Crystal record: HfAuIn (Cmcm)

This crystal was built from HfAuIn (F-43m) by relaxing it anew from a structure of space group Cmcm.

We optimised the atoms and lattice with plane-wave r2SCAN in VASP, keeping the symmetry. For comparison we relaxed it with PBEsol (Quantum ESPRESSO), the machine-learned potential PET-MAD-S 1.6 and TM (VASP).

Computing times, on virtual CPUs of a shared Intel Xeon server
Method | k-points | One run
r2SCAN (VASP) | 12×11×11 | not given
r2SCAN (GPAW) | 12×11×11 | 15 min on 8 CPUs
PBEsol (Quantum ESPRESSO) | 12×11×11 | not given
rSCAN (VASP) | 12×11×11 | not given
TM (VASP) | 12×11×11 | not given
HSE06 (VASP) | 7×6×6 | not given
PET-MAD-S 1.6 | n/a | under 1 s on 1 CPU
One run is the wall time to compute the 6-atom cell from scratch, at fixed geometry with those k-points, plus any analysis of its bands, orbitals and charges, which differs between methods.

TM is Tao and Mo's meta-GGA, which comes from an expansion of the density matrix. The density of states is a broadened average over interpolated bands, and can be 20% or more from the value at the Fermi level itself.

The crystal is orthorhombic (Cmcm). Its primitive cell in extended XYZ format, in Å:
6
Lattice="0 0 -3.4001 -3.4256 0 0 -1.7128 11.0681 0" pbc="T T T"
In -3.426 1.257 -2.55
In -1.713 9.811 -0.85
Hf -3.426 4.58 -2.55
Hf -1.713 6.488 -0.85
Au -3.426 8.013 -2.55
Au -1.713 3.055 -0.85

At 0 K, PET-MAD-S 1.6 finds no imaginary vibration in a supercell of 24 atoms. In r2SCAN another structure, of space group F-43m, lies 134 meV/atom lower.

Method | Formation energy (eV/atom) | Volume per atom (Å³) | Bulk modulus (GPa) | Density of states at E_F (states/eV per atom)
r2SCAN | −0.386 | 21.49 | n/a | 0.37
PBEsol | −0.354 | 21.00 | n/a | 0.40
PET-MAD-S 1.6 | −0.361 | 21.48 | 90 | n/a
TM | −0.318 | 20.94 | n/a | 0.39

It has no band gap in r2SCAN.